Relaxed structures: Ge5S2Te3

The amount of Al in Ge5S2Te3 was varied, by putting it in place of one Ge atom (site 5 of 5) in cells of 30 and 10 atoms. In each cell the atoms and the lattice relaxed.

Ge5S2Te3 (Cm), relaxed in PBEsol (Quantum ESPRESSO):
{"group": "Cm", "cell": {"a": 7.203, "b": 4.02, "c": 16.338, "beta": 97.3}, "sites": [["Ge", "2a", 0.0095, 0, 0.0166], ["Ge", "2a", 0.1021, 0.5, 0.7998], ["Ge", "2a", 0.2029, 0, 0.5826], ["Ge", "2a", 0.3083, 0.5, 0.4085], ["Ge", "2a", 0.4061, 0, 0.1908], ["S", "2a", 0.1566, 0.5, 0.0992], ["S", "2a", 0.4545, 0, 0.4916], ["Te", "2a", 0.0711, 0, 0.2967], ["Te", "2a", 0.2735, 0, 0.9049], ["Te", "2a", 0.3683, 0.5, 0.6884]]}

Al substituting for Ge (site 5 of 5) in Ge5S2Te3 (Cm), 6.67% Al, relaxed in PBEsol (Quantum ESPRESSO):
30
Lattice="3.6038 -6.0201 -0.0448 3.6038 6.0201 -0.0448 -1.86 0 16.1762" pbc="T T T"
Ge 3.63 -2.013 0.221
Ge 0.046 0 0.24
Ge 3.63 2.013 0.221
S 4.555 -4.045 1.542
S 4.553 0 1.539
S 4.555 4.045 1.542
Ge 2.584 -4.035 3.045
Ge 2.574 0 3.041
Ge 2.584 4.035 3.045
Te 3.571 -2.013 4.75
Te 3.571 2.013 4.75
Te -0.031 0 4.8
Ge 5.049 0 6.523
Ge 1.477 -2.009 6.583
Ge 1.477 2.009 6.583
S 2.346 -4.022 7.915
S 2.419 0 7.948
S 2.346 4.022 7.915
Ge 3.982 -1.999 9.356
Ge 0.391 0 9.426
Ge 3.982 1.999 9.356
Te 4.95 0 11.065
Te 1.402 -1.958 11.173
Te 1.402 1.958 11.173
Al 2.805 0 12.833
Ge 2.835 -4.018 12.898
Ge 2.835 4.018 12.898
Te 3.842 -1.965 14.524
Te 3.842 1.965 14.524
Te 0.344 0 14.584

Al substituting for Ge (site 5 of 5) in Ge5S2Te3 (Cm), 20% Al, relaxed in PBEsol (Quantum ESPRESSO) (doubtful):
10
Lattice="0 -3.9642 0 3.5404 -1.9821 -0.0472 -1.8394 0 16.2951" pbc="T T T"
Ge -0.01 -3.964 0.248
S 0.973 -1.982 1.584
Ge 2.5 -3.964 3.059
Te -0.015 -3.964 4.827
Ge 1.418 -1.982 6.638
S 2.379 -3.964 7.994
Ge 0.349 -3.964 9.498
Te 1.39 -1.982 11.282
Al -0.833 -1.982 13.009
Te 0.271 -3.964 14.623
